Relaxed structures: AuTlBr4

Sheets with different numbers of (010) layers were taken from layered AuTlBr4, stacked as in the bulk. Indices refer to the conventional cell of the ordered crystal (C2/m). Each sheet stands free in vacuum, and its atoms and in-plane lattice relaxed.

AuTlBr4 (C2/m), relaxed in rVV10:
{"group": "C2/m", "cell": {"a": 7.831, "b": 12.812, "c": 4.198, "beta": 109.87}, "sites": [["Au", "2b", 0, 0.5, 0], ["Br", "8j", 0.2188, 0.3611, 0.3098], ["Tl", "2a", 0, 0, 0]]}

A sheet of AuTlBr4 (C2/m), 1 layer, relaxed in r2SCAN+rVV10:
6
Lattice="7.3905 0.0381 0 -0.8185 4.0834 0 0 0 16.5587" pbc="T T F"
Br 4.965 1.688 6.538
Br 1.607 2.434 6.538
Tl 0 0 8.279
Au 3.286 2.061 8.279
Br 4.965 1.688 10.02
Br 1.607 2.434 10.02

A sheet of AuTlBr4 (C2/m), 1 layer, relaxed in rVV10:
6
Lattice="7.477 0.0898 0 -0.7997 4.122 0 0 0 16.5587" pbc="T T F"
Br 5.055 1.762 6.5
Br 1.622 2.45 6.5
Tl 0 0 8.279
Au 3.339 2.106 8.279
Br 5.055 1.762 10.059
Br 1.622 2.45 10.059

A sheet of AuTlBr4 (C2/m), 2 layers, relaxed in r2SCAN+rVV10:
12
Lattice="7.4163 0.0103 0 -0.8365 4.0749 0 0 0 22.9638" pbc="T T F"
Br 4.985 1.663 6.531
Br 1.595 2.422 6.531
Tl 0 0 8.293
Au 3.29 2.043 8.259
Br 4.957 1.664 10.012
Br 1.622 2.422 10.012
Br 5.749 0.389 12.952
Br 0.831 3.696 12.952
Au 0 0 14.704
Tl 3.29 2.043 14.67
Br 5.721 0.39 16.433
Br 0.859 3.695 16.433

A sheet of AuTlBr4 (C2/m), 2 layers, relaxed in rVV10:
12
Lattice="7.4982 0.048 0 -0.8251 4.1155 0 0 0 22.9638" pbc="T T F"
Br 5.075 1.725 6.509
Br 1.598 2.439 6.509
Tl 0 0 8.3
Au 3.337 2.082 8.273
Br 5.042 1.722 10.068
Br 1.631 2.442 10.068
Br 5.793 0.408 12.896
Br 0.88 3.755 12.896
Au 0 0 14.691
Tl 3.337 2.082 14.664
Br 5.76 0.405 16.455
Br 0.913 3.758 16.455

A sheet of AuTlBr4 (C2/m), 3 layers, relaxed in r2SCAN+rVV10:
18
Lattice="7.4244 -0.0004 0 -0.8433 4.0724 0 0 0 29.3689" pbc="T T F"
Br 4.987 1.654 6.516
Br 1.595 2.418 6.516
Au 3.291 2.036 8.243
Tl 0 0 8.278
Br 4.957 1.651 9.995
Br 1.624 2.421 9.995
Br 5.742 0.379 12.943
Br 0.839 3.693 12.943
Au 0 0 14.684
Tl 3.291 2.036 14.684
Br 5.742 0.379 16.426
Br 0.839 3.693 16.426
Br 4.957 1.651 19.374
Br 1.624 2.421 19.374
Tl 0 0 21.09
Au 3.291 2.036 21.126
Br 4.987 1.654 22.853
Br 1.595 2.418 22.853

A sheet of AuTlBr4 (C2/m), 3 layers, relaxed in rVV10:
18
Lattice="7.5069 0.0306 0 -0.8356 4.113 0 0 0 29.3689" pbc="T T F"
Br 5.074 1.707 6.506
Br 1.597 2.437 6.506
Tl 0 0 8.299
Au 3.336 2.072 8.269
Br 5.039 1.703 10.063
Br 1.633 2.441 10.063
Br 5.782 0.391 12.903
Br 0.889 3.752 12.903
Au 0 0 14.684
Tl 3.336 2.072 14.684
Br 5.782 0.391 16.466
Br 0.889 3.752 16.466
Br 5.039 1.703 19.306
Br 1.633 2.441 19.306
Tl 0 0 21.07
Au 3.336 2.072 21.1
Br 5.074 1.707 22.863
Br 1.597 2.437 22.863

A sheet of AuTlBr4 (C2/m), 4 layers, relaxed in r2SCAN+rVV10:
24
Lattice="7.4278 -0.0042 0 -0.8459 4.0705 0 0 0 35.774" pbc="T T F"
Br 4.987 1.65 6.492
Br 1.595 2.417 6.492
Au 3.291 2.033 8.22
Tl 0 0 8.255
Br 4.958 1.647 9.972
Br 1.624 2.42 9.972
Br 5.746 0.376 12.922
Br 0.836 3.69 12.922
Au 0 0 14.664
Tl 3.291 2.033 14.664
Br 5.746 0.377 16.406
Br 0.836 3.689 16.406
Br 4.972 1.652 19.368
Br 1.609 2.414 19.368
Tl 0 0 21.11
Au 3.291 2.033 21.11
Br 4.973 1.653 22.852
Br 1.609 2.414 22.852
Br 5.761 0.382 25.802
Br 0.821 3.684 25.802
Tl 3.291 2.033 27.519
Au 0 0 27.554
Br 5.732 0.379 29.282
Br 0.85 3.687 29.282

A sheet of AuTlBr4 (C2/m), 4 layers, relaxed in rVV10:
24
Lattice="7.5123 0.0213 0 -0.8415 4.1143 0 0 0 35.774" pbc="T T F"
Br 5.076 1.698 6.529
Br 1.595 2.438 6.529
Tl 0 0 8.321
Au 3.335 2.068 8.288
Br 5.039 1.694 10.081
Br 1.632 2.441 10.081
Br 5.784 0.385 12.911
Br 0.886 3.75 12.911
Au 0 0 14.688
Tl 3.335 2.068 14.692
Br 5.788 0.388 16.467
Br 0.883 3.748 16.467
Br 5.06 1.702 19.307
Br 1.611 2.434 19.307
Tl 0 0 21.082
Au 3.335 2.068 21.086
Br 5.063 1.704 22.863
Br 1.607 2.432 22.863
Br 5.809 0.395 25.693
Br 0.862 3.741 25.693
Au 0 0 27.486
Tl 3.335 2.068 27.453
Br 5.772 0.392 29.245
Br 0.899 3.744 29.245
